Relaxed structures: BaS3

Biaxial strain was applied to BaS3 in the (110) plane. Positive strain is tensile. The atoms and the rest of the lattice relaxed, so that the only stress is the imposed one.

BaS3 (P-421m), relaxed in PBEsol (Quantum ESPRESSO):
{"group": "P-42_1m", "cell": {"a": 6.806, "c": 4.109}, "sites": [["Ba", "2a", 0, 0, 0], ["S", "2c", 0, 0.5, 0.7917], ["S", "4e", 0.1817, 0.6817, 0.5168]]}

BaS3 (P-421m), -1% biaxial strain in the (110) plane, relaxed in PBEsol (Quantum ESPRESSO):
{"group": "Cmm2", "cell": {"a": 9.529, "b": 9.667, "c": 4.068}, "sites": [["Ba", "4c", 0.25, 0.25, 0.0016], ["S", "2a", 0, 0, 0.2046], ["S", "2b", 0, 0.5, 0.7927], ["S", "4d", 0.1826, 0, 0.4847], ["S", "4e", 0, 0.3192, 0.515]]}

BaS3 (P-421m), -2% biaxial strain in the (110) plane, relaxed in PBEsol (Quantum ESPRESSO):
{"group": "Cmm2", "cell": {"a": 9.433, "b": 9.71, "c": 4.027}, "sites": [["Ba", "4c", 0.25, 0.25, 0.0031], ["S", "2a", 0, 0, 0.2004], ["S", "2b", 0, 0.5, 0.7946], ["S", "4d", 0.1836, 0, 0.4857], ["S", "4e", 0, 0.3202, 0.5137]]}

BaS3 (P-421m), -3% biaxial strain in the (110) plane, relaxed in PBEsol (Quantum ESPRESSO):
{"group": "Cmm2", "cell": {"a": 9.337, "b": 9.757, "c": 3.986}, "sites": [["Ba", "4c", 0.25, 0.25, 0.0045], ["S", "2a", 0, 0, 0.1956], ["S", "2b", 0, 0.5, 0.7972], ["S", "4d", 0.1846, 0, 0.4864], ["S", "4e", 0, 0.3213, 0.5127]]}

BaS3 (P-421m), -3% biaxial strain in the (110) plane, other dimensions held, relaxed in PBEsol (Quantum ESPRESSO):
{"group": "Cmm2", "cell": {"a": 9.337, "b": 9.625, "c": 3.986}, "sites": [["Ba", "4c", 0.25, 0.25, 0.0031], ["S", "2a", 0, 0, 0.1969], ["S", "2b", 0, 0.5, 0.7981], ["S", "4d", 0.1845, 0, 0.4872], ["S", "4e", 0, 0.3196, 0.5123]]}
